Crystal record: CaZnPt3O8 (R3m)

This crystal was built from Ca2Pt3O8 (R-3m) by replacing 50% of the Ca by Sr in an ordered pattern, then replacing Sr by Zn.

PBE: plane-wave DFT (Quantum ESPRESSO), gave the structure
PBE0@PBE: hybrid DFT (GPAW), at the PBE geometry
MACE-MPA-0: machine-learned potential, relaxed for itself

Computing times, on virtual CPUs of a shared server
Method | k-points | One run
PBE (Quantum ESPRESSO) | 5×5×5 | 2.4 min on 4 CPUs
PBE0@PBE (GPAW) | 3×3×3 | not given
MACE-MPA-0 | n/a | under 1 s on 1 CPU
One run is the wall time to compute the 13-atom cell from scratch, at fixed geometry with those k-points, plus any analysis of its bands, orbitals and charges, which differs between methods.

The PBE0@PBE k-mesh misses a band edge, which was reached by a step of 0.12 eV along the PBE bands. Spin-orbit coupling is left out of the properties listed below, though the crystal holds Pt. In PBE, the conduction edge lies off the points of symmetry and was only roughly located, which at times puts the electron mass 10% or more off.

data_CaZnPt3O8
_symmetry_space_group_name_H-M 'R3m'
_symmetry_Int_Tables_number 160
_cell_length_a 6.207
_cell_length_b 6.207
_cell_length_c 14.998
_cell_angle_alpha 90
_cell_angle_beta 90
_cell_angle_gamma 120
loop_
_atom_site_label
_atom_site_fract_x
_atom_site_fract_y
_atom_site_fract_z
O1 0 0 0.601
O2 0 0 0.397
O3 0.3105 0.1553 0.2582
O4 0.377 0.1885 0.0748
Zn1 0 0 0.8601
Ca1 0 0 0.1446
Pt1 0.1679 0.3357 0.3328

Property | Method and value
Band gap (eV) | PBE gives 1.44, PBE0@PBE gives 3.86
Formation energy (eV/atom) | PBE gives −1.063, MACE-MPA-0 gives −1.206
Volume per atom (Å³) | PBE gives 12.83, MACE-MPA-0 gives 12.86
Bulk modulus (GPa) | MACE-MPA-0 gives 120
Harmonic-mean electron mass (m_e) | PBE gives 1.215

In PBE the gap is nearly direct; the valence edge is mainly O p and Pt d; the conduction edge is mainly Pt d and O p.

At 0 K, MACE-MPA-0 finds no imaginary vibration at the zone centre.